Relaxed structures: Nb6Mo5Al

In Nb6Mo5Al, every Al atom was replaced by Ti, Co or Pt. Each began in the structure of Nb6Mo5Al, and the atoms and the lattice relaxed within its symmetry.

Nb6Mo5Al (Immm), relaxed in PBEsol (Quantum ESPRESSO):
{"group": "Immm", "cell": {"a": 4.496, "b": 6.425, "c": 13.546}, "sites": [["Al", "2c", 0, 0, 0.5], ["Mo", "2b", 0, 0.5, 0.5], ["Mo", "4i", 0, 0, 0.1687], ["Mo", "4j", 0, 0.5, 0.1603], ["Nb", "4g", 0, 0.2404, 0], ["Nb", "8l", 0, 0.2538, 0.3312]]}

Nb6Mo5Al (Immm), relaxed in SOGGA11 (VASP):
{"group": "Immm", "cell": {"a": 4.513, "b": 6.46, "c": 13.622}, "sites": [["Al", "2c", 0, 0, 0.5], ["Mo", "2b", 0, 0.5, 0.5], ["Mo", "4i", 0, 0, 0.1689], ["Mo", "4j", 0, 0.5, 0.1597], ["Nb", "4g", 0, 0.2389, 0], ["Nb", "8l", 0, 0.2542, 0.3308]]}

Nb6Mo5Ti (Immm), relaxed in PBEsol (Quantum ESPRESSO):
{"group": "Immm", "cell": {"a": 4.514, "b": 6.402, "c": 13.56}, "sites": [["Mo", "2b", 0, 0.5, 0.5], ["Mo", "4i", 0, 0, 0.167], ["Mo", "4j", 0, 0.5, 0.1643], ["Nb", "4g", 0, 0.2456, 0], ["Nb", "8l", 0, 0.2523, 0.3313], ["Ti", "2c", 0, 0, 0.5]]}

Nb6Mo5Ti (Immm), relaxed in SOGGA11 (VASP):
{"group": "Immm", "cell": {"a": 4.54, "b": 6.44, "c": 13.638}, "sites": [["Mo", "2b", 0, 0.5, 0.5], ["Mo", "4i", 0, 0, 0.1671], ["Mo", "4j", 0, 0.5, 0.1642], ["Nb", "4g", 0, 0.2431, 0], ["Nb", "8l", 0, 0.2533, 0.3304], ["Ti", "2c", 0, 0, 0.5]]}

Nb6Mo5Co (Immm), relaxed in PBEsol (Quantum ESPRESSO):
{"group": "Immm", "cell": {"a": 4.475, "b": 6.327, "c": 13.454}, "sites": [["Co", "2c", 0, 0, 0.5], ["Mo", "2b", 0, 0.5, 0.5], ["Mo", "4i", 0, 0, 0.1669], ["Mo", "4j", 0, 0.5, 0.1634], ["Nb", "4g", 0, 0.2508, 0], ["Nb", "8l", 0, 0.2498, 0.3341]]}

Nb6Mo5Co (Immm), relaxed in SOGGA11 (VASP):
{"group": "Immm", "cell": {"a": 4.494, "b": 6.364, "c": 13.553}, "sites": [["Co", "2c", 0, 0, 0.5], ["Mo", "2b", 0, 0.5, 0.5], ["Mo", "4i", 0, 0, 0.1669], ["Mo", "4j", 0, 0.5, 0.163], ["Nb", "4g", 0, 0.2484, 0], ["Nb", "8l", 0, 0.2509, 0.3333]]}

Nb6Mo5Pt (Immm), relaxed in PBEsol (Quantum ESPRESSO):
{"group": "Immm", "cell": {"a": 4.514, "b": 6.38, "c": 13.534}, "sites": [["Mo", "2b", 0, 0.5, 0.5], ["Mo", "4i", 0, 0, 0.1675], ["Mo", "4j", 0, 0.5, 0.163], ["Nb", "4g", 0, 0.2417, 0], ["Nb", "8l", 0, 0.2537, 0.331], ["Pt", "2c", 0, 0, 0.5]]}

Nb6Mo5Pt (Immm), relaxed in SOGGA11 (VASP):
{"group": "Immm", "cell": {"a": 4.534, "b": 6.41, "c": 13.596}, "sites": [["Mo", "2b", 0, 0.5, 0.5], ["Mo", "4i", 0, 0, 0.1673], ["Mo", "4j", 0, 0.5, 0.1635], ["Nb", "4g", 0, 0.2404, 0], ["Nb", "8l", 0, 0.254, 0.3305], ["Pt", "2c", 0, 0, 0.5]]}
